Relaxed structures: TaPt3SSe7

One point defect at a time was put into TaPt3SSe7: S-on-Se antisite (site 5 of 7); Pt vacancy (site 2 of 3); Pt vacancy (site 3 of 3). The perfect cell has 36 atoms. Its lattice was held, and the atoms relaxed.

TaPt3SSe7 (P3m1), relaxed in PBE+D3(BJ) (VASP):
{"group": "P3m1", "cell": {"a": 3.676, "c": 20.893}, "sites": [["Pt", "1c", "2/3", "1/3", 0.2386], ["Pt", "1c", "2/3", "1/3", 0.7602], ["Pt", "1c", "2/3", "1/3", 0.9993], ["S", "1a", 0, 0, 0.5709], ["Se", "1a", 0, 0, 0.063], ["Se", "1a", 0, 0, 0.3027], ["Se", "1a", 0, 0, 0.8234], ["Se", "1b", "1/3", "2/3", 0.1752], ["Se", "1b", "1/3", "2/3", 0.4296], ["Se", "1b", "1/3", "2/3", 0.6961], ["Se", "1b", "1/3", "2/3", 0.9356], ["Ta", "1c", "2/3", "1/3", 0.5054]]}

A neutral S-on-Se antisite (site 5 of 7) in TaPt3SSe7 (P3m1), 36-atom cell, relaxed in PBE+D3(BJ) (VASP):
{"group": "P31m", "cell": {"a": 6.368, "c": 20.893}, "sites": [["Pt", "3c", 0, 0.3331, 0.2424], ["Pt", "3c", 0, 0.3332, 0.7581], ["Pt", "3c", 0, 0.3333, 0.0005], ["S", "1a", 0, 0, 0.4247], ["S", "3c", 0, 0.6496, 0.5656], ["Se", "1a", 0, 0, 0.179], ["Se", "1a", 0, 0, 0.6938], ["Se", "1a", 0, 0, 0.9367], ["Se", "2b", "1/3", "2/3", 0.1788], ["Se", "2b", "1/3", "2/3", 0.4317], ["Se", "2b", "1/3", "2/3", 0.6938], ["Se", "2b", "1/3", "2/3", 0.9366], ["Se", "3c", 0, 0.6665, 0.8215], ["Se", "3c", 0, 0.6666, 0.3065], ["Se", "3c", 0, 0.6667, 0.0643], ["Ta", "3c", 0, 0.2856, 0.5025]]}

A neutral Pt vacancy (site 2 of 3) in TaPt3SSe7 (P3m1), 36-atom cell, relaxed in PBE+D3(BJ) (VASP):
{"group": "P31m", "cell": {"a": 6.368, "c": 20.893}, "sites": [["Pt", "1a", 0, 0, 0.2368], ["Pt", "1a", 0, 0, 0.9964], ["Pt", "2b", "1/3", "2/3", 0.2367], ["Pt", "2b", "1/3", "2/3", 0.7644], ["Pt", "2b", "1/3", "2/3", 0.9967], ["S", "3c", 0, 0.3369, 0.5728], ["Se", "3c", 0, 0.331, 0.8267], ["Se", "3c", 0, 0.3325, 0.0601], ["Se", "3c", 0, 0.3331, 0.301], ["Se", "3c", 0, 0.6613, 0.7002], ["Se", "3c", 0, 0.6633, 0.9313], ["Se", "3c", 0, 0.6666, 0.1731], ["Se", "3c", 0, 0.6688, 0.4312], ["Ta", "1a", 0, 0, 0.5092], ["Ta", "2b", "1/3", "2/3", 0.5063]]}

A neutral Pt vacancy (site 3 of 3) in TaPt3SSe7 (P3m1), 36-atom cell, relaxed in PBE+D3(BJ) (VASP):
{"group": "P31m", "cell": {"a": 6.368, "c": 20.893}, "sites": [["Pt", "1a", 0, 0, 0.0037], ["Pt", "1a", 0, 0, 0.7617], ["Pt", "2b", "1/3", "2/3", 0.0035], ["Pt", "2b", "1/3", "2/3", 0.237], ["Pt", "2b", "1/3", "2/3", 0.7617], ["S", "3c", 0, 0.3303, 0.5662], ["Se", "3c", 0, 0.3335, 0.8253], ["Se", "3c", 0, 0.3346, 0.3001], ["Se", "3c", 0, 0.3366, 0.0689], ["Se", "3c", 0, 0.6611, 0.4243], ["Se", "3c", 0, 0.667, 0.6974], ["Se", "3c", 0, 0.6675, 0.94], ["Se", "3c", 0, 0.668, 0.174], ["Ta", "1a", 0, 0, 0.4988], ["Ta", "2b", "1/3", "2/3", 0.502]]}
